Relaxed structures: La2Ni4Zn3Ge3

Biaxial strain was applied to La2Ni4Zn3Ge3 in the (0001) plane. Positive strain is tensile. Indices refer to the conventional cell of the ordered crystal (P6/mmm). The atoms and the rest of the lattice relaxed, so that the only stress is the imposed one.

La2Ni4Zn3Ge3 (P6/mmm), -2.4% biaxial strain in the (0001) plane, relaxed in PBEsol (VASP):
{"group": "P6/mmm", "cell": {"a": 5.154, "c": 8.115}, "sites": [["Ge", "3f", 0, 0.5, 0], ["La", "2e", 0, 0, 0.238], ["Ni", "4h", "1/3", "2/3", 0.2479], ["Zn", "3g", 0, 0.5, 0.5]]}

La2Ni4Zn3Ge3 (P6/mmm), -1.2% biaxial strain in the (0001) plane, relaxed in PBEsol (VASP):
{"group": "P6/mmm", "cell": {"a": 5.217, "c": 8.037}, "sites": [["Ge", "3f", 0, 0.5, 0], ["La", "2e", 0, 0, 0.2374], ["Ni", "4h", "1/3", "2/3", 0.2479], ["Zn", "3g", 0, 0.5, 0.5]]}

La2Ni4Zn3Ge3 (P6/mmm), +1.2% biaxial strain in the (0001) plane, relaxed in PBEsol (VASP):
{"group": "P6/mmm", "cell": {"a": 5.344, "c": 7.87}, "sites": [["Ge", "3f", 0, 0.5, 0], ["La", "2e", 0, 0, 0.2362], ["Ni", "4h", "1/3", "2/3", 0.2481], ["Zn", "3g", 0, 0.5, 0.5]]}

La2Ni4Zn3Ge3 (P6/mmm), +2.4% biaxial strain in the (0001) plane, relaxed in PBEsol (VASP):
{"group": "P6/mmm", "cell": {"a": 5.408, "c": 7.784}, "sites": [["Ge", "3f", 0, 0.5, 0], ["La", "2e", 0, 0, 0.2358], ["Ni", "4h", "1/3", "2/3", 0.248], ["Zn", "3g", 0, 0.5, 0.5]]}

La2Ni4Zn3Ge3 (P6/mmm), +2.4% biaxial strain in the (0001) plane, other dimensions held, relaxed in PBEsol (VASP):
{"group": "P6/mmm", "cell": {"a": 5.408, "c": 7.96}, "sites": [["Ge", "3f", 0, 0.5, 0], ["La", "2e", 0, 0, 0.2352], ["Ni", "4h", "1/3", "2/3", 0.2475], ["Zn", "3g", 0, 0.5, 0.5]]}
